Monoclinic HgZnSeTe from first principles

The starting structure is that of HgTe (P3_121), with half of the Te replaced by Se and half of the Hg replaced by Zn in one ordered arrangement.

We optimised the atoms and lattice with plane-wave PBEsol in VASP, keeping the symmetry. We then ran the hybrid HSE06@PBE (GPAW) on the result. For comparison we relaxed it with the machine-learned potential MACE-MPA-0.

Computing times, on virtual CPUs of a shared server
Method | k-points | One run
PBEsol (VASP) | 4×6×3 | not given
HSE06@PBE (GPAW) | 2×4×2 | 7.9 min on 4 CPUs
MACE-MPA-0 | n/a | under 1 s on 1 CPU
One run is the wall time to compute the 12-atom cell from scratch, at fixed geometry with those k-points, plus any analysis of its bands, orbitals and charges, which differs between methods.

Spin-orbit coupling is left out of the properties listed below, though the crystal holds Hg and Te.

The crystal is monoclinic (P2). Its primitive cell in fractional coordinates:
a, b, c = 7.32, 4.283, 9.616 Å; α, β, γ = 90°, 90.4°, 90°
Zn 0.3005 0.2803 0.3343
Zn 0.6995 0.2803 0.6657
Zn 0.5 0.9617 0
Se 0.2806 0.2576 0.8436
Se 0.7194 0.2576 0.1564
Se 0.5 0.0272 0.5
Te 0.251 0.766 0.1748
Te 0 0.4274 0.5
Te 0.749 0.766 0.8252
Hg 0.2101 0.8103 0.6673
Hg 0 0.3553 0
Hg 0.7899 0.8103 0.3327

At 0 K, PBEsol finds no imaginary vibration at the zone centre.

Band gap (eV): PBEsol gives 0.04, HSE06@PBE gives 0.60
Formation energy (eV/atom): PBEsol gives −0.240, MACE-MPA-0 gives −0.274
Volume per atom (Å³): PBEsol gives 25.12, MACE-MPA-0 gives 27.28
Bulk modulus (GPa): MACE-MPA-0 gives 29
Highest TO phonon at Γ (cm⁻¹): PBEsol gives 248, MACE-MPA-0 gives 221